Relaxed structures: ErSb

In ErSb, every Er atom was replaced by Y or La. Each began in the structure of ErSb, and the atoms and the lattice relaxed within its symmetry.

LaSb (Fm-3m), held on the lattice of ErSb, relaxed in PBE (VASP):
{"group": "Fm-3m", "cell": {"a": 6.245}, "sites": [["La", "4a", 0, 0, 0], ["Sb", "4b", 0, 0, 0.5]]}
